Relaxed structures: ScTiN2

The Sc and Ti atoms of ScTiN2 were arranged in different patterns on the sites that they share. All patterns used one cell of 12 atoms with 6 of these sites, and the atoms and the lattice relaxed.

ScTiN2 (R-3m), relaxed in PBEsol (Quantum ESPRESSO):
{"group": "R-3m", "cell": {"a": 3.047, "c": 15.047}, "sites": [["N", "6c", 0, 0, 0.2453], ["Sc", "3a", 0, 0, 0], ["Ti", "3b", 0, 0, 0.5]]}
